Relaxed structures: NiO

One point defect at a time was put into NiO: O vacancy; Ni vacancy. The perfect cell has 32 atoms. Its lattice was held, and the atoms relaxed.

NiO (P42/mmc), relaxed in vdW-DF-cx (SIESTA):
{"group": "P4_2/mmc", "cell": {"a": 2.782, "c": 5.031}, "sites": [["Ni", "2d", 0, 0.5, 0.5], ["O", "2e", 0, 0, 0.25]]}

A neutral O vacancy in NiO (P42/mmc), 32-atom cell, relaxed in r2SCAN (our DFT code):
{"group": "I-42m", "cell": {"a": 7.889, "c": 9.919}, "sites": [["Ni", "8i", 0.1192, 0.1192, 0.8855], ["Ni", "8i", 0.1253, 0.1253, 0.3726], ["Ni", "16j", 0.1248, 0.3741, 0.1257], ["O", "2b", 0, 0, 0.5], ["O", "4c", 0, 0.5, 0], ["O", "4d", 0, 0.5, 0.25], ["O", "4e", 0, 0, 0.2407], ["O", "8i", 0.248, 0.248, 0.7511], ["O", "8i", 0.2497, 0.2497, 0.5012]]}

A neutral O vacancy in NiO (P42/mmc), 32-atom cell, relaxed in PBEsol (our DFT code):
{"group": "I-42m", "cell": {"a": 7.866, "c": 9.903}, "sites": [["Ni", "8i", 0.1177, 0.1177, 0.8858], ["Ni", "8i", 0.1254, 0.1254, 0.3726], ["Ni", "16j", 0.125, 0.3743, 0.1258], ["O", "2b", 0, 0, 0.5], ["O", "4c", 0, 0.5, 0], ["O", "4d", 0, 0.5, 0.25], ["O", "4e", 0, 0, 0.2408], ["O", "8i", 0.2476, 0.2476, 0.7512], ["O", "8i", 0.2497, 0.2497, 0.0009]]}

A neutral O vacancy in NiO (P42/mmc), 32-atom cell, relaxed in vdW-DF-cx (SIESTA):
{"group": "I-42m", "cell": {"a": 7.868, "c": 10.062}, "sites": [["Ni", "8i", 0.1168, 0.1168, 0.8865], ["Ni", "8i", 0.1255, 0.1255, 0.3728], ["Ni", "16j", 0.1253, 0.3744, 0.1259], ["O", "2b", 0, 0, 0.5], ["O", "4c", 0, 0.5, 0], ["O", "4d", 0, 0.5, 0.25], ["O", "4e", 0, 0, 0.2413], ["O", "8i", 0.2469, 0.2469, 0.7517], ["O", "8i", 0.2496, 0.2496, 0.0011]]}
